Relaxed structures: AgSnSe2

The amount of Ti in AgSnSe2 was varied, by putting it in place of one Sn atom in cells of 28 and 16 atoms. In each cell the atoms and the lattice relaxed.

AgSnSe2 (R-3m), relaxed in r2SCAN (VASP):
{"group": "R-3m", "cell": {"a": 4.028, "c": 19.702}, "sites": [["Ag", "3a", 0, 0, 0], ["Se", "6c", 0, 0, 0.2519], ["Sn", "3b", 0, 0, 0.5]]}

AgSnSe2 (R-3m), relaxed in LDA (CP2K):
{"group": "R-3m", "cell": {"a": 3.971, "c": 19.116}, "sites": [["Ag", "3a", 0, 0, 0], ["Se", "6c", 0, 0, 0.254], ["Sn", "3b", 0, 0, 0.5]]}

Ti substituting for Sn in AgSnSe2 (R-3m), 14.3% Ti, relaxed in r2SCAN (VASP):
{"group": "R-3", "cell": {"a": 10.643, "c": 19.601}, "sites": [["Ag", "3b", 0, 0, 0.5], ["Ag", "18f", 0.0445, 0.8069, 0.1676], ["Se", "6c", 0, 0, 0.2476], ["Se", "18f", 0.0481, 0.8269, 0.9227], ["Se", "18f", 0.0496, 0.8074, 0.4211], ["Sn", "18f", 0.0479, 0.8083, 0.6656], ["Ti", "3a", 0, 0, 0]]}

Ti substituting for Sn in AgSnSe2 (R-3m), 14.3% Ti, relaxed in PBE (VASP):
{"group": "R-3", "cell": {"a": 10.735, "c": 19.698}, "sites": [["Ag", "3b", 0, 0, 0.5], ["Ag", "18f", 0.0455, 0.808, 0.1675], ["Se", "6c", 0, 0, 0.2469], ["Se", "18f", 0.0487, 0.8289, 0.9224], ["Se", "18f", 0.0495, 0.807, 0.4222], ["Sn", "18f", 0.0479, 0.8078, 0.6655], ["Ti", "3a", 0, 0, 0]]}

Ti substituting for Sn in AgSnSe2 (R-3m), 14.3% Ti, relaxed in LDA (CP2K):
{"group": "R-3", "cell": {"a": 10.48, "c": 18.995}, "sites": [["Ag", "3b", 0, 0, 0.5], ["Ag", "18f", 0.0418, 0.804, 0.1684], ["Se", "6c", 0, 0, 0.2453], ["Se", "18f", 0.0466, 0.8261, 0.9203], ["Se", "18f", 0.0496, 0.8078, 0.423], ["Sn", "18f", 0.0488, 0.809, 0.6658], ["Ti", "3a", 0, 0, 0]]}

Ti substituting for Sn in AgSnSe2 (R-3m), 25% Ti, relaxed in r2SCAN (VASP):
{"group": "R-3m", "cell": {"a": 8.014, "c": 19.548}, "sites": [["Ag", "3b", 0, 0, 0.5], ["Ag", "9d", 0, 0.5, 0.5], ["Se", "6c", 0, 0, 0.245], ["Se", "18h", 0.0204, 0.5102, 0.745], ["Sn", "9e", 0, 0.5, 0], ["Ti", "3a", 0, 0, 0]]}

Ti substituting for Sn in AgSnSe2 (R-3m), 25% Ti, relaxed in PBE (VASP):
{"group": "R-3m", "cell": {"a": 8.076, "c": 19.656}, "sites": [["Ag", "3b", 0, 0, 0.5], ["Ag", "9d", 0, 0.5, 0.5], ["Se", "6c", 0, 0, 0.2439], ["Se", "18h", 0.0222, 0.5111, 0.7454], ["Sn", "9e", 0, 0.5, 0], ["Ti", "3a", 0, 0, 0]]}

Ti substituting for Sn in AgSnSe2 (R-3m), 25% Ti, relaxed in LDA (CP2K):
{"group": "R-3m", "cell": {"a": 7.89, "c": 18.921}, "sites": [["Ag", "3b", 0, 0, 0.5], ["Ag", "9d", 0, 0.5, 0.5], ["Se", "6c", 0, 0, 0.243], ["Se", "18h", 0.0195, 0.5097, 0.7473], ["Sn", "9e", 0, 0.5, 0], ["Ti", "3a", 0, 0, 0]]}
